Magnetic moments of KCo4SbO7 (Cmc21)

The starting structure is that of KZn4SbO7 (P63mc), with Zn replaced by Co.

Method
VASP relaxed the atoms and the lattice in PBE+U, with PBE PAW potentials (O, K_sv, Co, Sb), a 520 eV cutoff, Gaussian smearing of 0.05 eV, U = 3.32 eV on Co d and 4×4×2 k-points along the computed cell's own vectors. r2SCAN was run once at that geometry, with no U, from the same starting spins. The spins are collinear and spin–orbit coupling is left out, so no moment has an orbital part. An atom's moment is the part within a sphere round it, so the atoms' moments needn't add up to the cell's. In a test, such moments on V to Ni lay typically 0.2 to 0.4 μB from measured ordered moments. In a test, a search of spin orders like the one below ended with antiparallel spins for three in four known antiferromagnets, and with parallel ones for seven in eight ferromagnets.

Computing times, on virtual CPUs of a shared server
Method | k-points | Work | Runs | Total CPU time
PBE+U (VASP) | 4×4×2 | 1 cell of 26 atoms, relaxed | 12 | 5.9 h
r2SCAN (VASP) | 4×4×2 | 1 cell of 26 atoms, fixed geometry | 1 | 74 min
A total includes any relaxation, mostly from another method's geometry, and further runs for band edges, spin states, other properties or references, whose cells and meshes can differ.

The relaxed crystal lies within 0.1 Å of the higher symmetry P63mc. In a test of crystals so near a higher symmetry, about one in twenty had stopped over 1 meV per atom short of its minimum. The PBE+U formation energy is against the pure elements, each relaxed by the same method but with no U on Co. It includes the fitted corrections of Wang et al. (2021) that the Materials Project uses: −0.687 eV for each O and −1.638 eV for each Co. In a test on known compounds, such values lay typically 0.05 eV per atom from measured enthalpies, and over 0.18 in one case of ten. It doesn't show whether the crystal is stable against other compounds.

Structure
The crystal is orthorhombic (Cmc21). Its 26-atom cell in JSON:
{"lattice_angstrom": [[6.196, 0.0039, 0.0], [-3.0946, 5.3678, 0.0], [0.0, 0.0, 10.0794]], "species": ["O", "O", "O", "O", "O", "O", "O", "O", "O", "O", "O", "O", "O", "O", "K", "K", "Co", "Co", "Co", "Co", "Co", "Co", "Co", "Co", "Sb", "Sb"], "fractional": [[0.0021, 0.9979, 0.5572], [0.9979, 0.0021, 0.0572], [0.3542, 0.1768, 0.812], [0.8232, 0.6458, 0.812], [0.822, 0.178, 0.8107], [0.6458, 0.8232, 0.312], [0.1768, 0.3542, 0.312], [0.178, 0.822, 0.3107], [0.9763, 0.4881, 0.5787], [0.5119, 0.0237, 0.5787], [0.5109, 0.4891, 0.5802], [0.0237, 0.5119, 0.0787], [0.4881, 0.9763, 0.0787], [0.4891, 0.5109, 0.0802], [0.6654, 0.3346, 0.3219], [0.3346, 0.6654, 0.8219], [0.0006, 0.9994, 0.7532], [0.9994, 0.0006, 0.2532], [0.1761, 0.8239, 0.5065], [0.6528, 0.8288, 0.5069], [0.1712, 0.3472, 0.5069], [0.8239, 0.1761, 0.0065], [0.3472, 0.1712, 0.0069], [0.8288, 0.6528, 0.0069], [0.6658, 0.3342, 0.6953], [0.3342, 0.6658, 0.1953]]}

Spin moments in μB, in the same order of atoms:
PBE+U: 0.00 0.00 0.00 0.00 0.09 0.00 0.00 0.09 0.00 0.00 −0.09 0.00 0.00 −0.09 0.00 0.00 2.65 2.65 2.60 −2.61 −2.61 2.60 −2.61 −2.61 0.00 0.00
r2SCAN: 0.01 0.01 0.00 0.00 −0.13 0.00 0.00 −0.13 0.00 0.00 0.13 0.00 0.00 0.13 0.00 0.00 −2.58 −2.58 −2.51 2.53 2.53 −2.51 2.53 2.53 0.00 0.00

Results
Net spin moment of the 26-atom cell: PBE+U gives 0.00 μB, r2SCAN gives 0.01 μB
Formation energy: PBE+U gives −1.593 eV/atom
Volume: PBE+U gives 12.90 Å³ per atom

In PBE+U the state given has antiparallel spins that cancel, and a gap at the computed k-points. Its spins started with sizes of 4 μB on Co. The crystal was first relaxed from a start with parallel spins, and two other patterns of signs were then tried at that geometry. The lower lay 56 meV per atom of Co below the first state, so it was relaxed in its turn and is the one given. The first had parallel spins, with a net moment of 24.00 μB for this cell. An order that wasn't tried may lie lower. The relaxation kept the symmetry of the atoms and their starting spins. Any distortions of under 0.02 Å were then averaged out. The crystal started in the space group P63mc and ended in Cmc21. That change may belong to this one state at 0 K, and need not be seen in a sample.